Relaxed structures: Mg3PdCu

One point defect at a time was put into Mg3PdCu: Cu-on-Mg antisite (site 2 of 3); Mg vacancy (site 3 of 3); Mg-on-Cu antisite. The perfect cell has 30 atoms. Its lattice was held, and the atoms relaxed.

Mg3PdCu (Cmcm), relaxed in PBEsol:
{"group": "Cmcm", "cell": {"a": 4.463, "b": 16.76, "c": 4.46}, "sites": [["Cu", "4c", 0, 0.3411, 0.25], ["Mg", "4c", 0, 0.066, 0.75], ["Mg", "4c", 0, 0.2497, 0.75], ["Mg", "4c", 0, 0.4327, 0.75], ["Pd", "4c", 0, 0.1561, 0.25]]}

A neutral Cu-on-Mg antisite (site 2 of 3) in Mg3PdCu (Cmcm), 30-atom cell, relaxed in r2SCAN (doubtful: the result may have an error that comes from the set-up or the analysis):
30
Lattice="4.4763 0 -4.4741 2.2381 -8.4034 4.4741 -2.2381 -8.4034 -4.4741" pbc="T T T"
Mg 2.236 -9.529 -7.821
Pd 2.315 -11.068 -5.594
Mg 2.186 -7.232 -5.624
Mg 0.034 -9.597 -5.542
Cu 4.476 -11.159 -3.517
Pd 4.472 -14.148 -3.445
Mg 2.238 -12.597 -3.356
Mg 2.238 -9.518 -3.356
Mg -0.004 -7.254 -3.361
Mg 4.481 -7.254 -3.351
Pd 2.238 -5.765 -3.356
Mg 4.477 -4.196 -3.364
Cu 2.238 -2.682 -3.356
Mg 0 -4.196 -3.348
Cu 0.001 -11.159 -3.194
Mg 4.442 -9.597 -1.169
Cu 2.068 -14.043 -1.118
Cu 0 -12.604 -1.119
Mg 4.452 -12.614 -1.149
Pd 2.162 -11.068 -1.117
Mg 0 -9.497 -1.119
Mg 2.291 -7.232 -1.087
Cu 0 -5.737 -1.119
Cu 4.646 -5.639 -1.119
Mg 2.262 -4.211 -1.088
Pd 0 -2.624 -1.119
Mg 2.24 -9.529 1.11
Mg 4.476 -7.266 1.119
Pd 2.242 -5.745 1.207
Mg 2.238 -7.343 3.356

A neutral Cu-on-Mg antisite (site 2 of 3) in Mg3PdCu (Cmcm), 30-atom cell, relaxed in PBEsol (doubtful: the result may have an error that comes from the set-up or the analysis):
30
Lattice="4.463 0 -4.4602 2.2315 -8.3802 4.4602 -2.2315 -8.3802 -4.4602" pbc="T T T"
Mg 2.229 -9.507 -7.795
Pd 2.317 -11.044 -5.578
Mg 2.176 -7.202 -5.609
Mg 0.039 -9.579 -5.522
Cu 4.463 -11.136 -3.515
Pd 4.46 -14.104 -3.445
Mg -0.003 -7.229 -3.351
Mg 4.464 -4.185 -3.353
Mg 2.232 -12.564 -3.345
Mg 2.232 -9.497 -3.345
Mg 4.466 -7.229 -3.339
Pd 2.232 -5.74 -3.345
Mg -0.001 -4.185 -3.337
Cu 2.232 -2.689 -3.345
Cu 0 -11.136 -3.176
Mg 4.435 -12.579 -1.151
Mg 4.424 -9.579 -1.168
Cu 2.052 -13.996 -1.113
Cu 0 -12.568 -1.115
Pd 2.146 -11.044 -1.113
Mg 0 -9.465 -1.115
Mg 2.287 -7.202 -1.081
Cu 0 -5.712 -1.115
Cu 4.643 -5.616 -1.117
Mg 2.26 -4.199 -1.079
Pd 0 -2.62 -1.115
Mg 2.234 -9.507 1.105
Mg 4.463 -7.239 1.115
Pd 2.234 -5.724 1.215
Mg 2.232 -7.331 3.345

A neutral Mg vacancy (site 3 of 3) in Mg3PdCu (Cmcm), 30-atom cell, relaxed in r2SCAN:
29
Lattice="4.4763 0 -4.4741 2.2381 -8.4034 4.4741 -2.2381 -8.4034 -4.4741" pbc="T T T"
Mg 2.218 -9.509 -7.84
Pd 2.422 -10.958 -5.592
Mg 2.279 -7.327 -5.575
Mg 0.046 -9.573 -5.549
Cu 4.475 -10.933 -3.611
Mg 2.238 -12.583 -3.356
Mg 2.238 -9.5 -3.356
Mg 4.466 -7.303 -3.379
Pd 2.238 -5.765 -3.356
Cu 2.238 -2.678 -3.356
Pd 4.48 -14.252 -3.329
Mg 0.01 -7.303 -3.332
Mg 4.501 -4.182 -3.332
Cu 0.001 -10.933 -3.1
Mg 4.412 -12.558 -1.168
Mg 4.43 -9.573 -1.163
Cu 2.256 -14.194 -1.129
Mg 0 -12.714 -1.119
Pd 2.054 -10.958 -1.12
Mg 2.198 -7.327 -1.136
Cu 4.458 -5.79 -1.108
Cu 0 -5.654 -1.119
Mg 2.302 -4.155 -1.069
Pd 0 -2.645 -1.119
Mg 2.214 -12.586 1.095
Mg 2.258 -9.509 1.129
Mg 4.476 -7.31 1.119
Pd 2.234 -5.849 1.092
Mg 2.238 -7.352 3.356

A neutral Mg vacancy (site 3 of 3) in Mg3PdCu (Cmcm), 30-atom cell, relaxed in PBEsol:
29
Lattice="4.463 0 -4.4602 2.2315 -8.3802 4.4602 -2.2315 -8.3802 -4.4602" pbc="T T T"
Mg 2.206 -9.483 -7.821
Pd 2.437 -10.914 -5.575
Mg 2.285 -7.317 -5.553
Mg 0.049 -9.56 -5.525
Cu 4.463 -10.878 -3.643
Mg 4.451 -7.284 -3.372
Pd 4.462 -14.223 -3.313
Mg 2.232 -12.539 -3.345
Mg 2.232 -9.468 -3.345
Mg 0.012 -7.284 -3.318
Pd 2.232 -5.735 -3.345
Mg 4.499 -4.17 -3.313
Cu 2.232 -2.691 -3.345
Cu 0 -10.878 -3.047
Mg 4.392 -12.522 -1.173
Mg 4.414 -9.56 -1.165
Cu 2.26 -14.159 -1.129
Mg 0 -12.695 -1.115
Pd 2.026 -10.914 -1.115
Mg 2.178 -7.317 -1.137
Cu 4.435 -5.778 -1.101
Cu 0 -5.618 -1.115
Mg 2.302 -4.142 -1.057
Pd 0 -2.652 -1.115
Mg 2.196 -12.55 1.083
Mg 2.257 -9.483 1.131
Mg 4.463 -7.294 1.115
Pd 2.233 -5.842 1.082
Mg 2.232 -7.33 3.345

A neutral Mg-on-Cu antisite in Mg3PdCu (Cmcm), 30-atom cell, relaxed in r2SCAN:
30
Lattice="4.4763 0 -4.4741 2.2381 -8.4034 4.4741 -2.2381 -8.4034 -4.4741" pbc="T T T"
Mg 2.238 -9.461 -7.83
Pd 2.188 -10.944 -5.635
Mg 0 -9.438 -5.593
Mg 2.349 -7.384 -5.578
Mg 2.358 -4.154 -5.576
Mg 2.221 -12.545 -3.473
Pd 4.476 -14.214 -3.356
Cu 4.476 -11.094 -3.356
Cu -0.021 -11.017 -3.386
Mg 4.476 -7.282 -3.356
Pd 2.209 -5.792 -3.391
Mg 4.476 -4.187 -3.356
Mg 2.25 -9.527 -3.332
Cu 2.259 -2.613 -3.325
Mg 0.016 -7.353 -3.236
Mg 0.017 -4.142 -3.238
Cu 4.448 -5.751 -1.155
Mg 2.238 -14.13 -1.119
Mg -0.12 -12.558 -1.135
Pd 2.238 -11.137 -1.119
Mg 0.035 -9.571 -1.093
Mg 4.441 -9.571 -1.144
Mg 2.238 -7.287 -1.119
Cu 0.028 -5.751 -1.083
Mg 2.238 -4.198 -1.119
Pd 0.05 -2.54 -1.077
Mg 4.46 -7.353 0.999
Mg 2.226 -9.527 1.095
Pd 2.268 -5.792 1.154
Mg 2.127 -7.384 3.341

A neutral Mg-on-Cu antisite in Mg3PdCu (Cmcm), 30-atom cell, relaxed in PBEsol:
30
Lattice="4.463 0 -4.4602 2.2315 -8.3802 4.4602 -2.2315 -8.3802 -4.4602" pbc="T T T"
Mg 2.232 -9.432 -7.805
Pd 2.176 -10.913 -5.619
Mg 0 -9.407 -5.575
Mg 2.345 -7.362 -5.56
Mg 2.353 -4.142 -5.557
Mg 2.212 -12.512 -3.465
Cu -0.023 -10.992 -3.381
Pd 2.206 -5.773 -3.379
Pd 4.463 -14.169 -3.345
Cu 4.463 -11.074 -3.345
Mg 2.243 -9.507 -3.32
Mg 4.463 -7.263 -3.345
Mg 4.463 -4.173 -3.345
Cu 2.255 -2.612 -3.309
Mg 0.017 -7.327 -3.221
Mg 0.019 -4.132 -3.226
Cu 4.433 -5.73 -1.157
Mg 2.232 -14.087 -1.115
Mg -0.122 -12.522 -1.133
Pd 2.232 -11.113 -1.115
Mg 0.034 -9.55 -1.092
Mg 4.429 -9.55 -1.138
Mg 2.232 -7.266 -1.115
Cu 0.03 -5.73 -1.074
Mg 2.232 -4.187 -1.115
Pd 0.055 -2.533 -1.071
Mg 4.446 -7.327 0.991
Mg 2.22 -9.507 1.09
Pd 2.257 -5.773 1.149
Mg 2.118 -7.362 3.33
